MnFeCo3Pd3 (Pmmm)

This crystal was modelled from MnFeCo3Ni3 (Pmmm; itself made from MnNi3 by substitution) by replacing Ni by Pd.

How was it computed?
VASP relaxed the cell in LDA, with PBE PAW potentials (Mn_pv, Fe, Co, Pd), a 500 eV cutoff, Gaussian smearing of 0.1 eV. That geometry also served for all-electron PBE (FLEUR). A copy was also relaxed with the machine-learned potential PET-OMat-S.

Computing times, on virtual CPUs of a shared server
Method | k-points | One run
LDA (VASP) | 11×11×5 | not given
PBE (FLEUR) | 11×11×5 | 14 min on 6 CPUs
PET-OMat-S | n/a | under 1 s on 1 CPU
One run is the wall time to compute the 8-atom cell from scratch, at fixed geometry with those k-points, plus any analysis of its bands, orbitals and charges, which differs between methods.

The formation energy's elemental references include antiferromagnetic fcc Mn. The spins were started parallel, and another order may lie lower.

What does the calculation predict?
Formation energy (eV/atom): LDA gives 0.101, PET-OMat-S gives −0.001
Spin moment per atom (μB): LDA gives 1.24, PBE gives 1.43
Volume per atom (Å³): LDA gives 11.92, PET-OMat-S gives 13.06
Bulk modulus (GPa): PET-OMat-S gives 106

It has no band gap in LDA, and the states at the Fermi level are mainly Co d and Mn d. In Quantum ESPRESSO, LDA gives a spin moment per atom of 1.38 μB.

What is known of its stability?
At 0 K, PET-OMat-S finds a vibration that is very soft or unstable. In LDA it is unstable against its elements.

Where are the atoms?
The crystal is orthorhombic (Pmmm). Its primitive cell in extended XYZ format, in Å:
8
Lattice="3.612 0 0 0 3.6419 0 0 0 7.2472" pbc="T T T"
Mn 0 0 0
Fe 0 0 3.624
Co 0 1.821 1.697
Co 1.806 1.821 0
Co 0 1.821 5.551
Pd 1.806 0 1.75
Pd 1.806 1.821 3.624
Pd 1.806 0 5.497